Orthorhombic Hf2Zr2CN3 from first principles

This crystal was derived from Hf2Ti2CN3 (Pmm2; itself made from HfN by substitution) by replacing Ti by Zr.

The geometry is from r2SCAN (our DFT code, 500 eV cutoff) under symmetry constraints. Values from PBEsol (our DFT code) and the machine-learned potential PET-OMat-S follow a separate relaxation.

Computing times, on virtual CPUs of a shared Intel Xeon server
Method | k-points | One run
r2SCAN (our DFT code) | 12×9×6 | 3.6 min on 1 CPU
PBEsol (our DFT code) | 12×9×6 | 3 min on 1 CPU
OFR2 (VASP) | 12×9×6 | not given
LAK (VASP) | 12×9×6 | not given
HSE06 (our DFT code) | 10×7×5 | 2.9 min on 4 CPUs
PET-OMat-S | n/a | under 1 s on 1 CPU
One run is the wall time to compute the 8-atom cell from scratch, at fixed geometry with those k-points, plus any analysis of its bands, orbitals and charges, which differs between methods.

The formation energy's elemental references include diamond-cubic C. The resistivity is only the part that phonons cause in a perfect, ordered crystal, by the Boltzmann equation with harmonic phonons and no thermal expansion. In tests, half of 74 compounds measured 1.1 to 2 times r2SCAN's value, or 1.2 to 2.1 times PBEsol's, in part from their defects. A quarter measured more, carbides often several times as much, and a few about a third less than was computed. Spin-orbit coupling is left out, and can matter with Hf: in tests with Ta, W, Re, Ir and Pt, leaving it out put the resistivity 4 to 36% low. The mean over directions is the inverse of the mean conductivity, and is near a polycrystal's value.

Orthorhombic, Pmm2 (No. 25), with a = 3.243 Å, b = 4.580 Å, c = 6.496 Å
C 1b (0, 1/2, 0.505)
N 1b (0, 1/2, 0.994), 1c (1/2, 0, 0.748), 1c (1/2, 0, 0.254)
Zr 1a (0, 0, 0.003), 1d (1/2, 1/2, 0.252)
Hf 1d (1/2, 1/2, 0.746), 1a (0, 0, 0.498)

At 0 K, r2SCAN finds no imaginary vibration in a supercell of 192 atoms.

Property | r2SCAN | PBEsol | PET-OMat-S
Formation energy (eV/atom) | −1.758 | −1.711 | −1.641
Volume per atom (Å³) | 12.06 | 11.82 | 12.13
Resistivity from phonons at 300 K (mean over directions), in μΩ cm | 16.0 | 13.0 | n/a
Bulk modulus (GPa) | n/a | 268 | 239

It has no band gap in r2SCAN, and the states at the Fermi level are mainly Zr d and Hf d. It has none in HSE06 either.